Relaxed structures: W7Mo

A uniaxial stress strained W7Mo along [110]. Positive strain is tensile. The atoms and the rest of the lattice relaxed, so that the only stress is the imposed one.

W7Mo (P-4m2), -2% uniaxial strain along [110], relaxed in r2SCAN (VASP):
{"group": "C222", "cell": {"a": 7.02, "b": 7.244, "c": 5.053}, "sites": [["Mo", "2b", 0, 0.5, 0], ["W", "2c", 0, 0.5, 0.5], ["W", "4k", 0.25, 0.25, 0.2494], ["W", "8l", 0.1245, 0.1254, 0.7492]]}

W7Mo (P-4m2), -2% uniaxial strain along [110], relaxed in PBEsol (VASP):
{"group": "C222", "cell": {"a": 6.985, "b": 7.209, "c": 5.028}, "sites": [["Mo", "2b", 0, 0.5, 0], ["W", "2c", 0, 0.5, 0.5], ["W", "4k", 0.25, 0.25, 0.2493], ["W", "8l", 0.1248, 0.1252, 0.7492]]}

W7Mo (P-4m2), -1% uniaxial strain along [110], relaxed in r2SCAN (VASP):
{"group": "C222", "cell": {"a": 7.091, "b": 7.202, "c": 5.048}, "sites": [["Mo", "2b", 0, 0.5, 0], ["W", "2c", 0, 0.5, 0.5], ["W", "4k", 0.25, 0.25, 0.2494], ["W", "8l", 0.1247, 0.1252, 0.7492]]}

W7Mo (P-4m2), -1% uniaxial strain along [110], relaxed in PBEsol (VASP):
{"group": "C222", "cell": {"a": 7.057, "b": 7.168, "c": 5.023}, "sites": [["Mo", "2b", 0, 0.5, 0], ["W", "2c", 0, 0.5, 0.5], ["W", "4k", 0.25, 0.25, 0.2493], ["W", "8l", 0.1248, 0.1251, 0.7492]]}

W7Mo (P-4m2), +1% uniaxial strain along [110], relaxed in r2SCAN (VASP):
{"group": "C222", "cell": {"a": 7.125, "b": 7.235, "c": 5.035}, "sites": [["Mo", "2b", 0, 0.5, 0], ["W", "2c", 0, 0.5, 0.5], ["W", "4k", 0.25, 0.25, 0.7505], ["W", "8l", 0.1247, 0.1252, 0.2508]]}

W7Mo (P-4m2), +1% uniaxial strain along [110], relaxed in PBEsol (VASP):
{"group": "C222", "cell": {"a": 7.09, "b": 7.199, "c": 5.011}, "sites": [["Mo", "2b", 0, 0.5, 0], ["W", "2c", 0, 0.5, 0.5], ["W", "4k", 0.25, 0.25, 0.7506], ["W", "8l", 0.1248, 0.1251, 0.2508]]}

W7Mo (P-4m2), +2% uniaxial strain along [110], relaxed in r2SCAN (VASP):
{"group": "C222", "cell": {"a": 7.088, "b": 7.306, "c": 5.029}, "sites": [["Mo", "2b", 0, 0.5, 0], ["W", "2c", 0, 0.5, 0.5], ["W", "4k", 0.25, 0.25, 0.7505], ["W", "8l", 0.1244, 0.1254, 0.2508]]}

W7Mo (P-4m2), +2% uniaxial strain along [110], relaxed in PBEsol (VASP):
{"group": "C222", "cell": {"a": 7.053, "b": 7.27, "c": 5.004}, "sites": [["Mo", "2b", 0, 0.5, 0], ["W", "2c", 0, 0.5, 0.5], ["W", "4k", 0.25, 0.25, 0.7506], ["W", "8l", 0.1247, 0.1252, 0.2508]]}

W7Mo (P-4m2), +2% uniaxial strain along [110], other dimensions held, relaxed in r2SCAN (VASP):
{"group": "C222", "cell": {"a": 7.163, "b": 7.306, "c": 5.042}, "sites": [["Mo", "2b", 0, 0.5, 0], ["W", "2c", 0, 0.5, 0.5], ["W", "4k", 0.25, 0.25, 0.7504], ["W", "8l", 0.1245, 0.1253, 0.2508]]}

W7Mo (P-4m2), +2% uniaxial strain along [110], other dimensions held, relaxed in PBEsol (VASP):
{"group": "C222", "cell": {"a": 7.128, "b": 7.27, "c": 5.017}, "sites": [["Mo", "2b", 0, 0.5, 0], ["W", "2c", 0, 0.5, 0.5], ["W", "4k", 0.25, 0.25, 0.7505], ["W", "8l", 0.1247, 0.1252, 0.2508]]}
